Relaxed structures: MgCdZn2S4

In MgCdZn2S4, one Cd atom in 4 was replaced by Al, Ga or Hg. All runs used one cell of 32 atoms, in which the atoms and the lattice relaxed.

MgCdZn2S4 (P3m1), relaxed in r2SCAN+D4+SOC:
{"group": "P3m1", "cell": {"a": 3.921, "c": 12.918}, "sites": [["Cd", "1a", 0, 0, 0.5036], ["Mg", "1a", 0, 0, 0.9994], ["S", "1a", 0, 0, 0.1885], ["S", "1a", 0, 0, 0.699], ["S", "1b", "1/3", "2/3", 0.9352], ["S", "1c", "2/3", "1/3", 0.4243], ["Zn", "1b", "1/3", "2/3", 0.7552], ["Zn", "1c", "2/3", "1/3", 0.2448]]}

Al substituting for Cd in MgCdZn2S4 (P3m1), 1 in 4, relaxed in r2SCAN:
{"group": "P3m1", "cell": {"a": 7.888, "c": 12.855}, "sites": [["Al", "1a", 0, 0, 0.4975], ["Cd", "3d", 0.0008, 0.5004, 0.5049], ["Mg", "1a", 0, 0, 0.9974], ["Mg", "3d", 0.5007, 0.0014, 0.9999], ["S", "1a", 0, 0, 0.1875], ["S", "1a", 0, 0, 0.6788], ["S", "1b", "1/3", "2/3", 0.9389], ["S", "1c", "2/3", "1/3", 0.4261], ["S", "3d", 0.0013, 0.5006, 0.1924], ["S", "3d", 0.0019, 0.501, 0.7006], ["S", "3d", 0.1537, 0.3075, 0.4311], ["S", "3d", 0.332, 0.166, 0.9333], ["Zn", "1b", "1/3", "2/3", 0.7575], ["Zn", "1c", "2/3", "1/3", 0.2448], ["Zn", "3d", 0.1648, 0.3295, 0.244], ["Zn", "3d", 0.3352, 0.1676, 0.7509]]}

Al substituting for Cd in MgCdZn2S4 (P3m1), 1 in 4, relaxed in PBEsol:
{"group": "P3m1", "cell": {"a": 7.835, "c": 12.811}, "sites": [["Al", "1a", 0, 0, 0.4985], ["Cd", "3d", 0.5006, 0.0011, 0.5052], ["Mg", "1a", 0, 0, 0.9982], ["Mg", "3d", 0.5008, 0.0016, 0.0003], ["S", "1a", 0, 0, 0.1892], ["S", "1a", 0, 0, 0.6805], ["S", "1b", "1/3", "2/3", 0.9372], ["S", "1c", "2/3", "1/3", 0.4252], ["S", "3d", 0.0016, 0.5008, 0.1932], ["S", "3d", 0.0019, 0.5009, 0.6997], ["S", "3d", 0.1553, 0.3105, 0.4313], ["S", "3d", 0.332, 0.166, 0.932], ["Zn", "1b", "1/3", "2/3", 0.7563], ["Zn", "1c", "2/3", "1/3", 0.2439], ["Zn", "3d", 0.165, 0.33, 0.2449], ["Zn", "3d", 0.3347, 0.1674, 0.7504]]}

Ga substituting for Cd in MgCdZn2S4 (P3m1), 1 in 4, relaxed in r2SCAN:
{"group": "P3m1", "cell": {"a": 7.846, "c": 12.997}, "sites": [["Cd", "3d", 0.0001, 0.5001, 0.5044], ["Ga", "1a", 0, 0, 0.4996], ["Mg", "1a", 0, 0, 0.9984], ["Mg", "3d", 0.5003, 0.0006, 0.9999], ["S", "1a", 0, 0, 0.1878], ["S", "1a", 0, 0, 0.6958], ["S", "1b", "1/3", "2/3", 0.9356], ["S", "1c", "2/3", "1/3", 0.424], ["S", "3d", 0.0002, 0.5001, 0.6989], ["S", "3d", 0.161, 0.3221, 0.4258], ["S", "3d", 0.3337, 0.1669, 0.9348], ["S", "3d", 0.5, 0.0001, 0.1892], ["Zn", "1b", "1/3", "2/3", 0.756], ["Zn", "1c", "2/3", "1/3", 0.2446], ["Zn", "3d", 0.1668, 0.3335, 0.2447], ["Zn", "3d", 0.3316, 0.1658, 0.7551]]}

Ga substituting for Cd in MgCdZn2S4 (P3m1), 1 in 4, relaxed in PBEsol:
{"group": "P3m1", "cell": {"a": 7.807, "c": 12.903}, "sites": [["Cd", "3d", 0.5002, 0.0003, 0.5047], ["Ga", "1a", 0, 0, 0.4998], ["Mg", "1a", 0, 0, 0.999], ["Mg", "3d", 0.5005, 0.001, 0.0001], ["S", "1a", 0, 0, 0.1895], ["S", "1a", 0, 0, 0.6925], ["S", "1b", "1/3", "2/3", 0.9349], ["S", "1c", "2/3", "1/3", 0.4247], ["S", "3d", 0, 0.5, 0.1907], ["S", "3d", 0.0005, 0.5002, 0.6985], ["S", "3d", 0.1611, 0.3222, 0.4273], ["S", "3d", 0.3331, 0.1666, 0.9332], ["Zn", "1b", "1/3", "2/3", 0.7552], ["Zn", "1c", "2/3", "1/3", 0.2449], ["Zn", "3d", 0.1668, 0.3335, 0.2454], ["Zn", "3d", 0.3323, 0.1662, 0.7533]]}

Hg substituting for Cd in MgCdZn2S4 (P3m1), 1 in 4, relaxed in r2SCAN:
{"group": "P3m1", "cell": {"a": 7.872, "c": 12.98}, "sites": [["Cd", "3d", 0.5001, 0.0002, 0.5029], ["Hg", "1a", 0, 0, 0.508], ["Mg", "1a", 0, 0, 0.999], ["Mg", "3d", 0.0002, 0.5001, 0.9995], ["S", "1a", 0, 0, 0.188], ["S", "1a", 0, 0, 0.702], ["S", "1b", "1/3", "2/3", 0.9349], ["S", "1c", "2/3", "1/3", 0.4241], ["S", "3d", 0, 0.5, 0.1883], ["S", "3d", 0.0001, 0.5, 0.6985], ["S", "3d", 0.167, 0.3341, 0.4236], ["S", "3d", 0.3337, 0.1668, 0.9352], ["Zn", "1b", "1/3", "2/3", 0.7552], ["Zn", "1c", "2/3", "1/3", 0.2448], ["Zn", "3d", 0.1664, 0.3328, 0.2445], ["Zn", "3d", 0.3352, 0.1676, 0.7555]]}

Hg substituting for Cd in MgCdZn2S4 (P3m1), 1 in 4, relaxed in PBEsol:
{"group": "P3m1", "cell": {"a": 7.827, "c": 12.9}, "sites": [["Cd", "3d", 0.5001, 0.0003, 0.5031], ["Hg", "1a", 0, 0, 0.5072], ["Mg", "1a", 0, 0, 0.9994], ["Mg", "3d", 0.0001, 0.5001, 0.9997], ["S", "1a", 0, 0, 0.1894], ["S", "1a", 0, 0, 0.7011], ["S", "1b", "1/3", "2/3", 0.9338], ["S", "1c", "2/3", "1/3", 0.4249], ["S", "3d", 0.0001, 0.5, 0.6979], ["S", "3d", 0.1672, 0.3344, 0.4245], ["S", "3d", 0.3336, 0.1668, 0.9341], ["S", "3d", 0.5, 0, 0.1896], ["Zn", "1b", "1/3", "2/3", 0.754], ["Zn", "1c", "2/3", "1/3", 0.2454], ["Zn", "3d", 0.1665, 0.3329, 0.2452], ["Zn", "3d", 0.3349, 0.1675, 0.7543]]}

Hg substituting for Cd in MgCdZn2S4 (P3m1), 1 in 4, relaxed in r2SCAN+D4+SOC:
{"group": "P3m1", "cell": {"a": 7.839, "c": 12.932}, "sites": [["Cd", "3d", 0.5001, 0.0001, 0.5031], ["Hg", "1a", 0, 0, 0.5082], ["Mg", "1a", 0, 0, 0.9991], ["Mg", "3d", 0.0001, 0.5001, 0.9996], ["S", "1a", 0, 0, 0.1879], ["S", "1a", 0, 0, 0.7016], ["S", "1b", "1/3", "2/3", 0.9349], ["S", "1c", "2/3", "1/3", 0.424], ["S", "3d", 0.0001, 0.5, 0.1884], ["S", "3d", 0.0001, 0.5001, 0.6985], ["S", "3d", 0.1667, 0.3334, 0.4237], ["S", "3d", 0.3337, 0.1668, 0.9351], ["Zn", "1b", "1/3", "2/3", 0.7551], ["Zn", "1c", "2/3", "1/3", 0.2447], ["Zn", "3d", 0.1663, 0.3327, 0.2445], ["Zn", "3d", 0.3352, 0.1676, 0.7553]]}
